Pr2CoC4 (Ibam)

The starting structure is that of Er2MnC4 (Ibam), with Er replaced by Pr, and Mn replaced by Co.

Method
VASP relaxed the atoms and the lattice in PBE, with PBE PAW potentials (C, Co, Pr_3), a 520 eV cutoff, Gaussian smearing of 0.1 eV and 6×6×6 k-points along the computed cell's own vectors. The spins are collinear and spin–orbit coupling is left out, so no moment has an orbital part. An atom's moment is the part within a sphere round it, so the atoms' moments needn't add up to the cell's.

Computing times, on virtual CPUs of a shared server
Method | k-points | Work | Runs | Total CPU time
PBE (VASP) | 6×6×6 | 1 cell of 14 atoms, relaxed | 5 | 10 h
A total includes any relaxation, mostly from another method's geometry, and further runs for band edges, spin states, other properties or references, whose cells and meshes can differ.

The 4f electrons of Pr are frozen in the core, as in Pr³⁺, so no computed moment includes theirs. By Hund's rules the free ion has 3.2 μB, from spin and orbit together, and a crystal's field can lower that. The PBE formation energy is against the pure elements, each relaxed by the same method, and has no fitted corrections. In a test on known compounds, such values lay typically 0.05 eV per atom from measured enthalpies, and over 0.18 in one case of ten. It doesn't show whether the crystal is stable against other compounds.

Results
Property | Method and value
Net spin moment of the 14-atom cell, without the 4f electrons of Pr | PBE gives 0.00 μB
Formation energy | PBE gives −0.145 eV/atom
Volume | PBE gives 14.68 Å³ per atom

In PBE the state given has no atom with a moment of 0.1 μB or more, and no gap or one of under 0.1 eV. Its spins started with sizes of 2.5 μB on Co. The crystal was first relaxed from a start with parallel spins, and two other patterns of signs were then tried at that geometry. Both ended with much the same moments as the first. An order that wasn't tried may lie lower. The relaxation kept the symmetry of the atoms and their starting spins. Any distortions of under 0.02 Å were then averaged out.

Structure
The crystal is orthorhombic (Ibam). Its 14-atom cell in fractional coordinates:
a, b, c = 6.919, 6.919, 6.919 Å; α, β, γ = 114.22°, 83.19°, 135.1°
C 0.4228 0.3392 0.7621
C 0.5772 0.6608 0.2379
C 0.0772 0.8392 0.9164
C 0.9228 0.1608 0.0836
C 0.3769 0.1707 0.5477
C 0.6231 0.8293 0.4523
C 0.8769 0.3293 0.2062
C 0.1231 0.6707 0.7938
Co 0.25 0.25 0
Co 0.75 0.75 0
Pr 0.144 0.334 0.478
Pr 0.856 0.666 0.522
Pr 0.356 0.834 0.19
Pr 0.644 0.166 0.8101

Spin moments in μB, without the 4f electrons of Pr, in the same order of atoms:
PBE: 0.00 0.00 0.00 0.00 0.00 0.00 0.00 0.00 0.00 0.00 0.00 0.00 0.00 0.00